Crystal record: Pd2CuSb (Immm)

Pd2CuSb was modelled from Pd2CuSn (Pmmn) by replacing Sn by Sb.

VASP relaxed the cell in r2SCAN, with PBE PAW potentials (Cu, Pd, Sb), a 500 eV cutoff, Gaussian smearing of 0.1 eV.

Computing times, on virtual CPUs of a shared AMD EPYC server
Method | k-points | One run
r2SCAN (VASP) | 9×7×9 | 4 min on 12 CPUs
One run is the wall time to compute the 8-atom cell from scratch, at fixed geometry with those k-points, plus any analysis of its bands, orbitals and charges, which differs between methods.

To within 0.02 Å, the relaxed crystal has the higher symmetry I4/mmm. In a test of crystals so near a higher symmetry, about one in twenty had stopped over 1 meV per atom short of its minimum. The density of states is a broadened average over interpolated bands, and can be 20% or more from the value at the Fermi level itself.

data_Pd2CuSb
_symmetry_space_group_name_H-M 'Immm'
_symmetry_Int_Tables_number 71
_cell_length_a 4.49
_cell_length_b 4.491
_cell_length_c 6.24
_cell_angle_alpha 90
_cell_angle_beta 90
_cell_angle_gamma 90
loop_
_atom_site_label
_atom_site_fract_x
_atom_site_fract_y
_atom_site_fract_z
Cu1 0 0.5 0
Pd1 0 0 0.25
Sb1 0.5 0 0

The machine-learned potential PET-OMat-S relaxes the crystal into a higher symmetry, or very nearly so.

Formation energy (eV/atom): r2SCAN gives −0.293
Volume per atom (Å³): r2SCAN gives 15.73
Density of states within 0.4 eV of E_F (states/eV per atom): r2SCAN gives 0.42

It has no band gap in r2SCAN.